Relaxed structures: Li8NbO6

In Li8NbO6, every Nb atom was replaced by V, Ta or W. Each began in the structure of Li8NbO6, and the atoms and the lattice relaxed within its symmetry.

Li8NbO6 (R-3), relaxed in LDA (SIESTA):
{"group": "R-3", "cell": {"a": 5.351, "c": 15.172}, "sites": [["Li", "6c", 0, 0, 0.3403], ["Li", "18f", 0.0148, 0.6439, 0.88], ["Nb", "3a", 0, 0, 0], ["O", "18f", 0.0083, 0.6935, 0.0805]]}

Li8TaO6 (R-3), relaxed in LDA (SIESTA):
{"group": "R-3", "cell": {"a": 5.345, "c": 15.176}, "sites": [["Li", "6c", 0, 0, 0.34], ["Li", "18f", 0.0143, 0.6421, 0.88], ["O", "18f", 0.0076, 0.6944, 0.0801], ["Ta", "3a", 0, 0, 0]]}
